Relaxed structures: MgAu2Zn6

In MgAu2Zn6, every Au atom was replaced by Cu, Ag or Cd. Each began in the structure of MgAu2Zn6, and the atoms and the lattice relaxed within its symmetry.

MgAu2Zn6 (C2/m), unstable to distortion according to a learned potential, relaxed in PBEsol:
{"group": "C2/m", "cell": {"a": 8.104, "b": 4.314, "c": 8.263, "beta": 102.04}, "sites": [["Au", "4i", 0.1022, 0.5, 0.8163], ["Mg", "2a", 0, 0, 0], ["Zn", "4i", 0.0279, 0, 0.3492], ["Zn", "4i", 0.1615, 0.5, 0.5017], ["Zn", "4i", 0.2124, 0.5, 0.1547]]}

MgAg2Zn6 (C2/m), unstable to distortion according to a learned potential, relaxed in PBEsol:
{"group": "C2/m", "cell": {"a": 7.475, "b": 4.564, "c": 8.16, "beta": 98.35}, "sites": [["Ag", "4i", 0.1419, 0.5, 0.7917], ["Mg", "2a", 0, 0, 0], ["Zn", "4i", 0.0165, 0, 0.3432], ["Zn", "4i", 0.17, 0.5, 0.456], ["Zn", "4i", 0.1868, 0.5, 0.1349]]}

MgCd2Zn6 (C2/m), unstable to distortion according to a learned potential, relaxed in PBEsol:
{"group": "C2/m", "cell": {"a": 7.435, "b": 4.944, "c": 8.394, "beta": 103.39}, "sites": [["Cd", "4i", 0.1493, 0.5, 0.7793], ["Mg", "2a", 0, 0, 0], ["Zn", "4i", 0.0081, 0, 0.347], ["Zn", "4i", 0.179, 0.5, 0.1242], ["Zn", "4i", 0.18, 0.5, 0.4443]]}

MgCu2Zn6 (C2/m), held on the lattice of MgAu2Zn6, relaxed in r2SCAN:
{"group": "C2/m", "cell": {"a": 8.156, "b": 4.327, "c": 8.368, "beta": 102.55}, "sites": [["Cu", "4i", 0.0881, 0.5, 0.8121], ["Mg", "2a", 0, 0, 0], ["Zn", "4i", 0.022, 0, 0.3405], ["Zn", "4i", 0.1584, 0.5, 0.4918], ["Zn", "4i", 0.2185, 0.5, 0.1395]]}

MgCu2Zn6 (C2/m), held on the lattice of MgAu2Zn6, relaxed in PBEsol:
{"group": "C2/m", "cell": {"a": 8.107, "b": 4.313, "c": 8.263, "beta": 102.05}, "sites": [["Cu", "4i", 0.0988, 0.5, 0.8185], ["Mg", "2a", 0, 0, 0], ["Zn", "4i", 0.0194, 0, 0.3414], ["Zn", "4i", 0.1608, 0.5, 0.5161], ["Zn", "4i", 0.2126, 0.5, 0.1546]]}
